Relaxed structures: Ta2WSi2

In Ta2WSi2, every W atom was replaced by V, Nb or Mo. Each began in the structure of Ta2WSi2, and the atoms and the lattice relaxed within its symmetry.

Ta2WSi2 (P4/mbm), relaxed in LDA (GPAW):
{"group": "P4/mbm", "cell": {"a": 6.496, "c": 3.492}, "sites": [["Si", "4h", 0.1309, 0.3691, 0.5], ["Ta", "4g", 0.1686, 0.6686, 0], ["W", "2b", 0, 0, 0.5]]}

Ta2WSi2 (P4/mbm), relaxed in mBEEF (VASP):
{"group": "P4/mbm", "cell": {"a": 6.488, "c": 3.508}, "sites": [["Si", "4h", 0.1307, 0.3693, 0.5], ["Ta", "4g", 0.1687, 0.6687, 0], ["W", "2b", 0, 0, 0.5]]}

Ta2WSi2 (P4/mbm), relaxed in HSE06 (our DFT code):
{"group": "P4/mbm", "cell": {"a": 6.527, "c": 3.547}, "sites": [["Si", "4h", 0.1311, 0.3689, 0.5], ["Ta", "4g", 0.1682, 0.6682, 0], ["W", "2b", 0, 0, 0.5]]}

Ta2WSi2 (P4/mbm), relaxed in vdW-DF-C09 (SIESTA):
{"group": "P4/mbm", "cell": {"a": 6.565, "c": 3.523}, "sites": [["Si", "4h", 0.1308, 0.3692, 0.5], ["Ta", "4g", 0.1687, 0.6687, 0], ["W", "2b", 0, 0, 0.5]]}

Ta2VSi2 (P4/mbm), relaxed in LDA (GPAW):
{"group": "P4/mbm", "cell": {"a": 6.394, "c": 3.516}, "sites": [["Si", "4h", 0.1316, 0.3684, 0.5], ["Ta", "4g", 0.1712, 0.6712, 0], ["V", "2b", 0, 0, 0.5]]}

Ta2VSi2 (P4/mbm), relaxed in r2SCAN+SOC (our DFT code):
{"group": "P4/mbm", "cell": {"a": 6.451, "c": 3.554}, "sites": [["Si", "4h", 0.1309, 0.3691, 0.5], ["Ta", "4g", 0.1715, 0.6715, 0], ["V", "2b", 0, 0, 0.5]]}

Ta2VSi2 (P4/mbm), relaxed in HSE06 (our DFT code):
{"group": "P4/mbm", "cell": {"a": 6.432, "c": 3.561}, "sites": [["Si", "4h", 0.1311, 0.3689, 0.5], ["Ta", "4g", 0.1717, 0.6717, 0], ["V", "2b", 0, 0, 0.5]]}

Ta2NbSi2 (P4/mbm), relaxed in LDA (GPAW):
{"group": "P4/mbm", "cell": {"a": 6.638, "c": 3.456}, "sites": [["Nb", "2b", 0, 0, 0.5], ["Si", "4h", 0.1285, 0.3715, 0.5], ["Ta", "4g", 0.1699, 0.6699, 0]]}

Ta2NbSi2 (P4/mbm), relaxed in r2SCAN+SOC (our DFT code):
{"group": "P4/mbm", "cell": {"a": 6.696, "c": 3.503}, "sites": [["Nb", "2b", 0, 0, 0.5], ["Si", "4h", 0.1279, 0.3721, 0.5], ["Ta", "4g", 0.17, 0.67, 0]]}

Ta2NbSi2 (P4/mbm), relaxed in HSE06 (our DFT code):
{"group": "P4/mbm", "cell": {"a": 6.675, "c": 3.512}, "sites": [["Nb", "2b", 0, 0, 0.5], ["Si", "4h", 0.1282, 0.3718, 0.5], ["Ta", "4g", 0.1705, 0.6705, 0]]}

Ta2MoSi2 (P4/mbm), relaxed in mBEEF (VASP):
{"group": "P4/mbm", "cell": {"a": 6.506, "c": 3.505}, "sites": [["Mo", "2b", 0, 0, 0.5], ["Si", "4h", 0.1304, 0.3696, 0.5], ["Ta", "4g", 0.1688, 0.6688, 0]]}

Ta2MoSi2 (P4/mbm), relaxed in vdW-DF-C09 (SIESTA):
{"group": "P4/mbm", "cell": {"a": 6.565, "c": 3.524}, "sites": [["Mo", "2b", 0, 0, 0.5], ["Si", "4h", 0.1307, 0.3693, 0.5], ["Ta", "4g", 0.1689, 0.6689, 0]]}
